Crystal record: Li2GaVO4 (I-4)

Li2GaVO4 was modelled from Na2GaAlO4 (I-4) by replacing Na by Li, then replacing Al by V.

Method
Our DFT code relaxed the cell in HSE06, with our DFT code's soft PAW datasets, plane waves to 420 eV, Gaussian smearing of 0.02 eV. That geometry also served for r2SCAN+SOC (VASP). A copy was also relaxed with r2SCAN (our DFT code).

Computing times, on virtual CPUs of a shared AMD EPYC server
Method | k-points | One run
HSE06 (our DFT code) | 7×7×7 | 65 s on 6 CPUs
r2SCAN (our DFT code) | 7×7×7 | 75 s on 1 CPU
r2SCAN (our DFT code, second run) | 7×7×7 | 35 s on 1 CPU
r2SCAN+SOC (VASP) | 7×7×7 | not given
TASK (VASP) | 7×7×7 | not given
HSEsol (our DFT code) | 4×4×4 | 84 s on 1 CPU
One run is the wall time to compute the 8-atom cell from scratch, at fixed geometry with those k-points, plus any analysis of its bands, orbitals and charges, which differs between methods. Semilocal runs correct the energies, forces and stresses of HSEsol (our DFT code) for a coarse k-mesh, and a single run's time leaves them out.

Bulk Li2GaVO4 was computed with parallel spins. At its relaxed geometry under PBEsol, the lower of two antiparallel starts ends within 15 meV per magnetic atom, so the true order is left open.

Structure
The crystal is tetragonal (I-4). Its primitive cell in POSCAR format:
Li2GaVO4
1.0
-2.2335 2.2335 4.4443
2.2335 -2.2335 4.4443
2.2335 2.2335 -4.4443
O Li V Ga
4 2 1 1
Direct
0.3957 0.8689 0.0178
0.1311 0.1489 0.5268
0.8511 0.3779 0.9822
0.6221 0.6043 0.4732
0 0 0
0.25 0.75 0.5
0.75 0.25 0.5
0.5 0.5 0

Stability
At 0 K, HSE06 finds no imaginary vibration at the zone centre.

Properties
Property | Method and value
Band gap (eV) | HSE06 gives 3.05, r2SCAN gives 1.36, r2SCAN+SOC gives 1.31
Formation energy (eV/atom) | HSE06 gives −2.251, r2SCAN gives −2.260
Spin moment per atom (μB) | HSE06 gives 0.25, r2SCAN gives 0.25, r2SCAN+SOC gives 0.25
Volume per atom (Å³) | HSE06 gives 11.09, r2SCAN gives 11.03

PBEsol in our DFT code disagrees on the band gap, giving 0.19 eV. Local-orbital PBEsol in the program CP2K disagrees on the band gap, giving 0.39 eV. The Bethe-Salpeter method HSE06+BSE in the program VASP has no result, as its attraction between an electron and a hole came out nearly as large as the gap, or larger.